Computed properties of TlCdFCl2 (P21/m)

TlCdFCl2 was derived from TlCdFBr2 (P21/m) by replacing Br by Cl.

The geometry is from rVV10 (our DFT code, 420 eV cutoff) under symmetry constraints. Single-point runs followed with the hybrid HSE06 (our DFT code) and the hybrid DD-PBE0 (VASP). Values from r2SCAN+rVV10 (our DFT code) follow a separate relaxation.

Computing times, on virtual CPUs of a shared AMD EPYC server
Method | k-points | One run
rVV10 (our DFT code) | 4×7×3 | 40 s on 1 CPU
r2SCAN+rVV10 (our DFT code) | 4×7×3 | 37 s on 1 CPU
DD-PBE0 (VASP) | 2×4×2 | not given
HSE06 (our DFT code) | 2×4×2 | 68 s on 1 CPU
HSE06+BSE (VASP) | 4×6×3 | not given
One run is the wall time to compute the 10-atom cell from scratch, at fixed geometry with those k-points, plus any analysis of its bands, orbitals and charges, which differs between methods. One run of DD-PBE0 (VASP) leaves out the run for its permittivity. Semilocal runs correct the energies, forces and stresses of HSE06 (our DFT code) for a coarse k-mesh, and a single run's time leaves them out. The time of a method with +BSE in its name includes its semilocal bands and screening, but not the run whose gap it borrows.

Spin-orbit coupling is left out of the properties listed below, though the crystal holds Tl. DD-PBE0 is a dielectric-dependent global hybrid on PBE, whose share of exact exchange is 1/ε∞. By the cell's electronic permittivity in r2SCAN, 1/ε∞ is 29.2%. The HSE06 k-mesh is coarse, which can put its gap about 0.05 eV off. The geometry comes from the rVV10 functional, which tends to make lattice constants too large, by up to about 3%.

Monoclinic, P21/m (No. 11), with a = 7.785 Å, b = 3.985 Å, c = 8.248 Å, β = 105.1°
F 2e (0.077, 1/4, 0.153)
Cl 2e (0.706, 1/4, 0.483), 2e (0.412, 3/4, 0.125)
Cd 2e (0.356, 1/4, 0.310)
Tl 2e (0.134, 1/4, 0.834)

Tl has 3 F at 2.60 to 2.78 Å; Cd has 5 Cl at 2.62 to 2.75 and 1 F at 2.21 Å.

Property | Method and value
Band gap (eV) | rVV10 gives 3.20, HSE06 gives 4.50, r2SCAN+rVV10 gives 3.99, DD-PBE0 gives 5.53
Formation energy (eV/atom) | rVV10 gives −1.536, r2SCAN+rVV10 gives −1.648
Volume per atom (Å³) | rVV10 gives 24.70, r2SCAN+rVV10 gives 24.18
Bulk modulus (GPa) | rVV10 gives 24, r2SCAN+rVV10 gives 20
Harmonic-mean electron mass (m_e) | rVV10 gives 0.661
Shear modulus (GPa) | rVV10 gives 9, r2SCAN+rVV10 gives 9
Highest TO phonon at Γ (cm⁻¹) | rVV10 gives 338, r2SCAN+rVV10 gives 352

In rVV10 the gap is indirect; the valence edge is mainly Cl p, Tl s and F p. Excitons were added by the Bethe-Salpeter equation (HSE06+BSE, in VASP), on r2SCAN bands moved rigidly to the gap of HSE06. In tests, such excitons' binding energies lay 10 to 90% above those of published calculations. The ions are held still. In a polar crystal their screening weakens the real binding, at times severalfold if it is well under 1 eV. The equation's k-mesh and limited bands can put its refractive index 5% off, or 10% near the absorption edge. HSE06's gap is often 1 to 3 eV too narrow in a wide-gap crystal, and about 1 eV in a thin film, which puts the excitons too low by as much, and an index up to 15% too high. In HSE06+BSE, the lowest direct exciton's binding energy is 0.73 eV and the mean refractive index at 589 nm is 2.09. The binding energy counts from the smallest direct gap, and that exciton is dark or weak.

At 0 K, rVV10 finds no imaginary vibration at the zone centre.